Relaxed structures: TiWRu2

In TiWRu2, every W atom was replaced by Mo or Ta. Each began in the structure of TiWRu2, and the atoms and the lattice relaxed within its symmetry.

TiTaRu2 (P4/mmm), held on the lattice of TiWRu2, relaxed in PBEsol:
{"group": "P4/mmm", "cell": {"a": 2.949, "c": 6.582}, "sites": [["Ru", "2g", 0, 0, 0.2655], ["Ta", "1c", 0.5, 0.5, 0], ["Ti", "1d", 0.5, 0.5, 0.5]]}
